Relaxed structures: MnCu14Sn

In MnCu14Sn, every Sn atom was replaced by Al or Ge. Each began in the structure of MnCu14Sn, and the atoms and the lattice relaxed within its symmetry.

MnCu14Sn (P4/mmm), spin-polarized, relaxed in HSE06:
{"group": "P4/mmm", "cell": {"a": 5.305, "c": 7.326}, "sites": [["Cu", "1b", 0, 0, 0.5], ["Cu", "1d", 0.5, 0.5, 0.5], ["Cu", "2e", 0, 0.5, 0.5], ["Cu", "2f", 0, 0.5, 0], ["Cu", "8r", 0.2469, 0.2469, 0.263], ["Mn", "1a", 0, 0, 0], ["Sn", "1c", 0.5, 0.5, 0]]}

MnCu14Al (P4/mmm), spin-polarized, relaxed in PBEsol:
{"group": "P4/mmm", "cell": {"a": 5.096, "c": 7.172}, "sites": [["Al", "1c", 0.5, 0.5, 0], ["Cu", "1b", 0, 0, 0.5], ["Cu", "1d", 0.5, 0.5, 0.5], ["Cu", "2e", 0, 0.5, 0.5], ["Cu", "2f", 0, 0.5, 0], ["Cu", "8r", 0.2503, 0.2503, 0.2539], ["Mn", "1a", 0, 0, 0]]}

MnCu14Al (P4/mmm), spin-polarized, relaxed in HSE06:
{"group": "P4/mmm", "cell": {"a": 5.193, "c": 7.355}, "sites": [["Al", "1c", 0.5, 0.5, 0], ["Cu", "1b", 0, 0, 0.5], ["Cu", "1d", 0.5, 0.5, 0.5], ["Cu", "2e", 0, 0.5, 0.5], ["Cu", "2f", 0, 0.5, 0], ["Cu", "8r", 0.252, 0.252, 0.2555], ["Mn", "1a", 0, 0, 0]]}

MnCu14Ge (P4/mmm), spin-polarized, relaxed in PBEsol:
{"group": "P4/mmm", "cell": {"a": 5.099, "c": 7.191}, "sites": [["Cu", "1b", 0, 0, 0.5], ["Cu", "1d", 0.5, 0.5, 0.5], ["Cu", "2e", 0, 0.5, 0.5], ["Cu", "2f", 0, 0.5, 0], ["Cu", "8r", 0.2494, 0.2494, 0.2546], ["Ge", "1c", 0.5, 0.5, 0], ["Mn", "1a", 0, 0, 0]]}

MnCu14Ge (P4/mmm), spin-polarized, relaxed in HSE06:
{"group": "P4/mmm", "cell": {"a": 5.237, "c": 7.262}, "sites": [["Cu", "1b", 0, 0, 0.5], ["Cu", "1d", 0.5, 0.5, 0.5], ["Cu", "2e", 0, 0.5, 0.5], ["Cu", "2f", 0, 0.5, 0], ["Cu", "8r", 0.2512, 0.2512, 0.2564], ["Ge", "1c", 0.5, 0.5, 0], ["Mn", "1a", 0, 0, 0]]}
